Magnetic moments of CaMn2Al9 (P6/mmm)

The starting structure is that of CaCo2Al9 (P6/mmm), with Co replaced by Mn.

Method
VASP relaxed the atoms and the lattice in PBE, with PBE PAW potentials (Al, Ca_pv, Mn_pv), a 520 eV cutoff, Gaussian smearing of 0.1 eV and 4×4×8 k-points along the computed cell's own vectors. The spins are collinear and spin–orbit coupling is left out, so no moment has an orbital part. An atom's moment is the part within a sphere round it, so the atoms' moments needn't add up to the cell's.

Computing times, on virtual CPUs of a shared Intel Xeon server
Method | k-points | Work | Runs | Total CPU time
PBE (VASP) | 4×4×8 | 1 cell of 12 atoms, relaxed | 8 | 2.2 h
A total includes any relaxation, mostly from another method's geometry, and further runs for band edges, spin states, other properties or references, whose cells and meshes can differ.

The atoms moved far, or the cell changed much in shape, as it relaxed. So its bonds may not be those of the starting structure. The PBE formation energy is against the pure elements, each relaxed by the same method, and has no fitted corrections. In a test on known compounds, such values lay typically 0.05 eV per atom from measured enthalpies, and over 0.18 in one case of ten. It doesn't show whether the crystal is stable against other compounds.

Structure
The crystal is hexagonal (P6/mmm). Its 12-atom cell in extended XYZ format, in Å:
12
Lattice="8.3821 0 0 -4.1911 7.2591 0 0 0 3.3567" pbc="T T T"
Al 4.191 0 0
Al 2.096 3.63 0
Al -2.096 3.63 0
Al 0 2.919 1.678
Al 5.854 1.46 1.678
Al 2.528 1.46 1.678
Al 1.663 5.799 1.678
Al -1.663 5.799 1.678
Al 4.191 4.34 1.678
Ca 0 0 0
Mn 0 4.839 0
Mn 4.191 2.42 0

Spin moments in μB, in the same order of atoms:
PBE: 0.00 0.00 0.00 0.00 0.00 0.00 0.00 0.00 0.00 0.00 0.00 0.00

Results
Net spin moment of the 12-atom cell: PBE gives 0.00 μB
Formation energy: PBE gives −0.208 eV/atom
Volume: PBE gives 17.02 Å³ per atom

In PBE the state given has no atom with a moment of 0.1 μB or more, and no gap or one of under 0.1 eV. Its spins started with sizes of 4 μB on Mn. The crystal was first relaxed from a start with parallel spins, and two other patterns of signs were then tried at that geometry. Both ended with much the same moments as the first. An order that wasn't tried may lie lower. The relaxation kept the symmetry of the atoms and their starting spins. Any distortions of under 0.02 Å were then averaged out.